Relaxed structures: IrCuAl4

In IrCuAl4, every Al atom was replaced by Ga or Pt. Each began in the structure of IrCuAl4, and the atoms and the lattice relaxed within its symmetry.

IrCuAl4 (I422), relaxed in MS-PBEl (VASP):
{"group": "I422", "cell": {"a": 6.041, "c": 4.969}, "sites": [["Al", "8j", 0.1612, 0.3388, 0.25], ["Cu", "2b", 0, 0, 0.5], ["Ir", "2a", 0, 0, 0]]}

IrCuGa4 (I422), relaxed in PBEsol (our DFT code):
{"group": "I422", "cell": {"a": 6.033, "c": 5.018}, "sites": [["Cu", "2b", 0, 0, 0.5], ["Ga", "8j", 0.156, 0.344, 0.25], ["Ir", "2a", 0, 0, 0]]}

IrCuGa4 (I422), relaxed in MS-PBEl (VASP):
{"group": "I422", "cell": {"a": 6.059, "c": 5.005}, "sites": [["Cu", "2b", 0, 0, 0.5], ["Ga", "8j", 0.1553, 0.3447, 0.25], ["Ir", "2a", 0, 0, 0]]}

IrCuPt4 (I422), unstable to distortion according to a learned potential, relaxed in PBEsol (our DFT code):
{"group": "I422", "cell": {"a": 6.093, "c": 4.845}, "sites": [["Cu", "2b", 0, 0, 0.5], ["Ir", "2a", 0, 0, 0], ["Pt", "8j", 0.153, 0.347, 0.25]]}

IrCuPt4 (I422), unstable to distortion according to a learned potential, relaxed in MS-PBEl (VASP):
{"group": "I422", "cell": {"a": 6.085, "c": 4.829}, "sites": [["Cu", "2b", 0, 0, 0.5], ["Ir", "2a", 0, 0, 0], ["Pt", "8j", 0.1529, 0.3471, 0.25]]}

IrCuPt4 (I422), held on the lattice of IrCuAl4, relaxed in r2SCAN (our DFT code):
{"group": "I422", "cell": {"a": 6.027, "c": 4.957}, "sites": [["Cu", "2b", 0, 0, 0.5], ["Ir", "2a", 0, 0, 0], ["Pt", "8j", 0.1533, 0.3467, 0.25]]}

IrCuPt4 (I422), held on the lattice of IrCuAl4, relaxed in PBEsol (our DFT code):
{"group": "I422", "cell": {"a": 6.025, "c": 4.957}, "sites": [["Cu", "2b", 0, 0, 0.5], ["Ir", "2a", 0, 0, 0], ["Pt", "8j", 0.1533, 0.3467, 0.25]]}

IrCuPt4 (I422), held on the lattice of IrCuAl4, relaxed in MS-PBEl (VASP):
{"group": "I422", "cell": {"a": 6.041, "c": 4.969}, "sites": [["Cu", "2b", 0, 0, 0.5], ["Ir", "2a", 0, 0, 0], ["Pt", "8j", 0.1532, 0.3468, 0.25]]}
